Computed properties of La2InSn (P4/mmm)

La2InSn was derived from La2InGa (P4/mmm) by replacing Ga by Sn.

Method
r2SCAN: meta-GGA DFT (our DFT code), gave the structure
HSE06: hybrid DFT (our DFT code), relaxed for itself
PBEsol: plane-wave DFT (our DFT code), relaxed for itself
PET-MAD-S 1.6: machine-learned potential, relaxed for itself

Computing times, on virtual CPUs of a shared AMD EPYC server
Method | k-points | One run
r2SCAN (our DFT code) | 11×11×5 | 61 s on 1 CPU
r2SCAN (VASP) | 11×11×5 | not given
PBEsol (our DFT code) | 11×11×5 | 29 s on 1 CPU
SCAN (VASP) | 11×11×5 | not given
SCAN+rVV10 (VASP) | 11×11×5 | not given
HSE06 (our DFT code) | 9×9×4 | 45 s on 4 CPUs
PET-MAD-S 1.6 | n/a | under 1 s on 1 CPU
One run is the wall time to compute the 4-atom cell from scratch, at fixed geometry with those k-points, plus any analysis of its bands, orbitals and charges, which differs between methods.

The cell's proportions changed by 28% as it relaxed. The Fermi velocity is from interpolated bands, which at times puts it 10 to 20% too low. HSE06 tends to make a metal's bands too wide and its moments too large, so a GGA is often nearer to measurement. The density of states is a broadened average over interpolated bands, and can be 20% or more from the value at the Fermi level itself.

Structure
The crystal is tetragonal (P4/mmm). Its primitive cell in fractional coordinates:
a, b, c = 4.228, 4.228, 6.845 Å; α, β, γ = 90°, 90°, 90°
Sn 0.5 0.5 0.5
In 0.5 0.5 0
La 0 0 0.2662
La 0 0 0.7338

Stability
At 0 K, r2SCAN finds no imaginary vibration at the zone centre, though PET-MAD-S 1.6 finds almost no stiffness against one strain.

Properties
Property | r2SCAN | HSE06 | PBEsol | PET-MAD-S 1.6
Formation energy (eV/atom) | −0.725 | −0.713 | −0.652 | −0.723
Volume per atom (Å³) | 30.59 | 30.58 | 29.09 | 30.37
Bulk modulus (GPa) | n/a | 43 | 55 | n/a
Density of states at E_F (states/eV per atom) | 0.75 | 0.71 | 0.77 | n/a
Shear modulus (GPa) | n/a | n/a | 29 | n/a
Debye temperature from elasticity (K) | n/a | n/a | 215 | n/a
Highest phonon at Γ (cm⁻¹) | 127 | 131 | 132 | 117
Mean Fermi velocity (10⁵ m/s) | 3.4 | 3.6 | 3.4 | n/a

It has no band gap in r2SCAN, and the states at the Fermi level are mainly La d. It has none in HSE06 either.